Relaxed structures: In4PAsSb2

Biaxial strain was applied to In4PAsSb2 in the (0001) plane. Positive strain is tensile. Indices refer to the conventional cell of the ordered crystal (P3m1). The atoms and the rest of the lattice relaxed, so that the only stress is the imposed one.

In4PAsSb2 (P3m1), relaxed in RPBE (VASP):
{"group": "P3m1", "cell": {"a": 4.541, "c": 14.907}, "sites": [["As", "1c", "2/3", "1/3", 0.178], ["In", "1a", 0, 0, 0.2333], ["In", "1a", 0, 0, 0.7704], ["In", "1c", "2/3", "1/3", 0.5024], ["In", "1c", "2/3", "1/3", 0.9948], ["P", "1a", 0, 0, 0.9455], ["Sb", "1a", 0, 0, 0.4293], ["Sb", "1c", "2/3", "1/3", 0.6962]]}

In4PAsSb2 (P3m1), relaxed in PBE (CP2K):
{"group": "P3m1", "cell": {"a": 4.501, "c": 14.792}, "sites": [["As", "1c", "2/3", "1/3", 0.1779], ["In", "1a", 0, 0, 0.233], ["In", "1a", 0, 0, 0.7708], ["In", "1c", "2/3", "1/3", 0.5024], ["In", "1c", "2/3", "1/3", 0.9949], ["P", "1a", 0, 0, 0.946], ["Sb", "1a", 0, 0, 0.4288], ["Sb", "1c", "2/3", "1/3", 0.696]]}

In4PAsSb2 (P3m1), -0.75% biaxial strain in the (0001) plane, relaxed in r2SCAN (VASP):
{"group": "P3m1", "cell": {"a": 4.4, "c": 14.67}, "sites": [["As", "1c", "2/3", "1/3", 0.1773], ["In", "1a", 0, 0, 0.235], ["In", "1a", 0, 0, 0.77], ["In", "1c", "2/3", "1/3", 0.503], ["In", "1c", "2/3", "1/3", 0.9959], ["P", "1a", 0, 0, 0.9448], ["Sb", "1a", 0, 0, 0.4286], ["Sb", "1c", "2/3", "1/3", 0.6951]]}

In4PAsSb2 (P3m1), -0.75% biaxial strain in the (0001) plane, relaxed in PBEsol (GPAW):
{"group": "P3m1", "cell": {"a": 4.369, "c": 14.53}, "sites": [["As", "1c", "2/3", "1/3", 0.1777], ["In", "1a", 0, 0, 0.2338], ["In", "1a", 0, 0, 0.771], ["In", "1c", "2/3", "1/3", 0.5031], ["In", "1c", "2/3", "1/3", 0.9952], ["P", "1a", 0, 0, 0.9459], ["Sb", "1a", 0, 0, 0.428], ["Sb", "1c", "2/3", "1/3", 0.6951]]}

In4PAsSb2 (P3m1), -0.75% biaxial strain in the (0001) plane, relaxed in RPBE (VASP):
{"group": "P3m1", "cell": {"a": 4.507, "c": 14.959}, "sites": [["As", "1c", "2/3", "1/3", 0.1775], ["In", "1a", 0, 0, 0.2336], ["In", "1a", 0, 0, 0.771], ["In", "1c", "2/3", "1/3", 0.5029], ["In", "1c", "2/3", "1/3", 0.9949], ["P", "1a", 0, 0, 0.9453], ["Sb", "1a", 0, 0, 0.4288], ["Sb", "1c", "2/3", "1/3", 0.6958]]}

In4PAsSb2 (P3m1), -0.75% biaxial strain in the (0001) plane, relaxed in PBE (CP2K):
{"group": "P3m1", "cell": {"a": 4.467, "c": 14.851}, "sites": [["As", "1c", "2/3", "1/3", 0.1773], ["In", "1a", 0, 0, 0.2333], ["In", "1a", 0, 0, 0.7714], ["In", "1c", "2/3", "1/3", 0.5031], ["In", "1c", "2/3", "1/3", 0.995], ["P", "1a", 0, 0, 0.9457], ["Sb", "1a", 0, 0, 0.4283], ["Sb", "1c", "2/3", "1/3", 0.6957]]}

In4PAsSb2 (P3m1), -1.5% biaxial strain in the (0001) plane, relaxed in r2SCAN (VASP):
{"group": "P3m1", "cell": {"a": 4.367, "c": 14.73}, "sites": [["As", "1c", "2/3", "1/3", 0.1769], ["In", "1a", 0, 0, 0.2354], ["In", "1a", 0, 0, 0.7706], ["In", "1c", "2/3", "1/3", 0.5036], ["In", "1c", "2/3", "1/3", 0.9963], ["P", "1a", 0, 0, 0.9445], ["Sb", "1a", 0, 0, 0.428], ["Sb", "1c", "2/3", "1/3", 0.6946]]}

In4PAsSb2 (P3m1), -1.5% biaxial strain in the (0001) plane, relaxed in PBEsol (GPAW):
{"group": "P3m1", "cell": {"a": 4.336, "c": 14.594}, "sites": [["As", "1c", "2/3", "1/3", 0.1771], ["In", "1a", 0, 0, 0.2343], ["In", "1a", 0, 0, 0.7716], ["In", "1c", "2/3", "1/3", 0.5037], ["In", "1c", "2/3", "1/3", 0.9956], ["P", "1a", 0, 0, 0.9455], ["Sb", "1a", 0, 0, 0.4275], ["Sb", "1c", "2/3", "1/3", 0.6946]]}

In4PAsSb2 (P3m1), -1.5% biaxial strain in the (0001) plane, relaxed in RPBE (VASP):
{"group": "P3m1", "cell": {"a": 4.473, "c": 15.017}, "sites": [["As", "1c", "2/3", "1/3", 0.1769], ["In", "1a", 0, 0, 0.2343], ["In", "1a", 0, 0, 0.7713], ["In", "1c", "2/3", "1/3", 0.5035], ["In", "1c", "2/3", "1/3", 0.9952], ["P", "1a", 0, 0, 0.9449], ["Sb", "1a", 0, 0, 0.4284], ["Sb", "1c", "2/3", "1/3", 0.6953]]}

In4PAsSb2 (P3m1), -1.5% biaxial strain in the (0001) plane, relaxed in PBE (CP2K):
{"group": "P3m1", "cell": {"a": 4.433, "c": 14.911}, "sites": [["As", "1c", "2/3", "1/3", 0.1767], ["In", "1a", 0, 0, 0.2336], ["In", "1a", 0, 0, 0.772], ["In", "1c", "2/3", "1/3", 0.5038], ["In", "1c", "2/3", "1/3", 0.9952], ["P", "1a", 0, 0, 0.9454], ["Sb", "1a", 0, 0, 0.4277], ["Sb", "1c", "2/3", "1/3", 0.6953]]}

In4PAsSb2 (P3m1), -2.25% biaxial strain in the (0001) plane, relaxed in r2SCAN (VASP):
{"group": "P3m1", "cell": {"a": 4.333, "c": 14.791}, "sites": [["As", "1c", "2/3", "1/3", 0.1763], ["In", "1a", 0, 0, 0.2358], ["In", "1a", 0, 0, 0.7712], ["In", "1c", "2/3", "1/3", 0.5042], ["In", "1c", "2/3", "1/3", 0.9967], ["P", "1a", 0, 0, 0.9441], ["Sb", "1a", 0, 0, 0.4274], ["Sb", "1c", "2/3", "1/3", 0.6941]]}

In4PAsSb2 (P3m1), -2.25% biaxial strain in the (0001) plane, relaxed in PBEsol (GPAW):
{"group": "P3m1", "cell": {"a": 4.303, "c": 14.663}, "sites": [["As", "1c", "2/3", "1/3", 0.1765], ["In", "1a", 0, 0, 0.2349], ["In", "1a", 0, 0, 0.7721], ["In", "1c", "2/3", "1/3", 0.5044], ["In", "1c", "2/3", "1/3", 0.996], ["P", "1a", 0, 0, 0.945], ["Sb", "1a", 0, 0, 0.4269], ["Sb", "1c", "2/3", "1/3", 0.694]]}

In4PAsSb2 (P3m1), -2.25% biaxial strain in the (0001) plane, relaxed in RPBE (VASP):
{"group": "P3m1", "cell": {"a": 4.439, "c": 15.082}, "sites": [["As", "1c", "2/3", "1/3", 0.1763], ["In", "1a", 0, 0, 0.2352], ["In", "1a", 0, 0, 0.7715], ["In", "1c", "2/3", "1/3", 0.504], ["In", "1c", "2/3", "1/3", 0.9955], ["P", "1a", 0, 0, 0.9444], ["Sb", "1a", 0, 0, 0.428], ["Sb", "1c", "2/3", "1/3", 0.6948]]}

In4PAsSb2 (P3m1), -2.25% biaxial strain in the (0001) plane, relaxed in PBE (CP2K):
{"group": "P3m1", "cell": {"a": 4.399, "c": 14.975}, "sites": [["As", "1c", "2/3", "1/3", 0.1762], ["In", "1a", 0, 0, 0.2343], ["In", "1a", 0, 0, 0.7724], ["In", "1c", "2/3", "1/3", 0.5043], ["In", "1c", "2/3", "1/3", 0.9956], ["P", "1a", 0, 0, 0.945], ["Sb", "1a", 0, 0, 0.4272], ["Sb", "1c", "2/3", "1/3", 0.6948]]}

In4PAsSb2 (P3m1), -2.25% biaxial strain in the (0001) plane, other dimensions held, relaxed in r2SCAN (VASP):
{"group": "P3m1", "cell": {"a": 4.333, "c": 14.614}, "sites": [["As", "1c", "2/3", "1/3", 0.1768], ["In", "1a", 0, 0, 0.2353], ["In", "1a", 0, 0, 0.7709], ["In", "1c", "2/3", "1/3", 0.5037], ["In", "1c", "2/3", "1/3", 0.9962], ["P", "1a", 0, 0, 0.9448], ["Sb", "1a", 0, 0, 0.4276], ["Sb", "1c", "2/3", "1/3", 0.6944]]}

In4PAsSb2 (P3m1), -2.25% biaxial strain in the (0001) plane, other dimensions held, relaxed in PBEsol (GPAW):
{"group": "P3m1", "cell": {"a": 4.303, "c": 14.467}, "sites": [["As", "1c", "2/3", "1/3", 0.1771], ["In", "1a", 0, 0, 0.2341], ["In", "1a", 0, 0, 0.7718], ["In", "1c", "2/3", "1/3", 0.5038], ["In", "1c", "2/3", "1/3", 0.9955], ["P", "1a", 0, 0, 0.9459], ["Sb", "1a", 0, 0, 0.4271], ["Sb", "1c", "2/3", "1/3", 0.6944]]}

In4PAsSb2 (P3m1), -2.25% biaxial strain in the (0001) plane, other dimensions held, relaxed in RPBE (VASP):
{"group": "P3m1", "cell": {"a": 4.439, "c": 14.907}, "sites": [["As", "1c", "2/3", "1/3", 0.1769], ["In", "1a", 0, 0, 0.2343], ["In", "1a", 0, 0, 0.7715], ["In", "1c", "2/3", "1/3", 0.5036], ["In", "1c", "2/3", "1/3", 0.9952], ["P", "1a", 0, 0, 0.9452], ["Sb", "1a", 0, 0, 0.428], ["Sb", "1c", "2/3", "1/3", 0.6951]]}

In4PAsSb2 (P3m1), -2.25% biaxial strain in the (0001) plane, other dimensions held, relaxed in PBE (CP2K):
{"group": "P3m1", "cell": {"a": 4.399, "c": 14.792}, "sites": [["As", "1c", "2/3", "1/3", 0.1767], ["In", "1a", 0, 0, 0.2336], ["In", "1a", 0, 0, 0.7722], ["In", "1c", "2/3", "1/3", 0.5039], ["In", "1c", "2/3", "1/3", 0.9952], ["P", "1a", 0, 0, 0.9458], ["Sb", "1a", 0, 0, 0.4273], ["Sb", "1c", "2/3", "1/3", 0.6951]]}
